Crystal record: AgHfPd (P4/nmm)

AgHfPd was derived from MgTiPd (P21/m) by replacing Ti by Hf, then replacing Mg by Ag.

We optimised the atoms and lattice with plane-wave r2SCAN, keeping the symmetry. For comparison we relaxed it with the hybrid HSEsol, PBEsol and the machine-learned potential SevenNet-l3i5.

Computing times, on virtual CPUs of a shared Intel Xeon server
Method | k-points | One run
r2SCAN | 12×12×4 | 3.8 min on 1 CPU
PBEsol | 12×12×4 | 2.4 min on 1 CPU
r2SCAN+SOC | 12×12×4 | 7 min on 2 CPUs
HSEsol | 10×10×3 | 1.7 min on 6 CPUs
SevenNet-l3i5 | n/a | 1 s on 1 CPU
One run is the wall time to compute the 6-atom cell from scratch, at fixed geometry with those k-points, plus any analysis of its bands, orbitals and charges, which differs between methods.

HSEsol tends to make a metal's bands too wide and its moments too large, so a GGA is often nearer to measurement. HSEsol is HSE06's screened hybrid on PBEsol in place of PBE. The density of states is a broadened average over interpolated bands, and can be 20% or more from the value at the Fermi level itself. A review of the runs doubts the density of states from r2SCAN, r2SCAN+SOC and PBEsol, as the average over energy may be far from the value at the Fermi level itself, and can even change the other way.

Tetragonal, P4/nmm (No. 129, origin choice 1), with a = 3.354 Å, c = 9.528 Å
Ag 2c (0, 1/2, 0.077)
Hf 2c (0, 1/2, 0.397)
Pd 2c (1/2, 0, 0.249)

At 0 K, r2SCAN finds no imaginary vibration at the zone centre.

Property | Method and value
Formation energy (eV/atom) | r2SCAN gives −0.407, PBEsol gives −0.397, SevenNet-l3i5 gives −0.433
Volume per atom (Å³) | r2SCAN gives 17.86, HSEsol gives 17.47, PBEsol gives 17.36, SevenNet-l3i5 gives 18.47
Bulk modulus (GPa) | PBEsol gives 140, SevenNet-l3i5 gives 115
Density of states at E_F (states/eV per atom) | r2SCAN gives 0.55, HSEsol gives 0.34, PBEsol gives 0.62
Shear modulus (GPa) | PBEsol gives 47, SevenNet-l3i5 gives 31
Highest phonon at Γ (cm⁻¹) | r2SCAN gives 168, PBEsol gives 170, SevenNet-l3i5 gives 149

It has no band gap in r2SCAN. It has none in HSEsol either.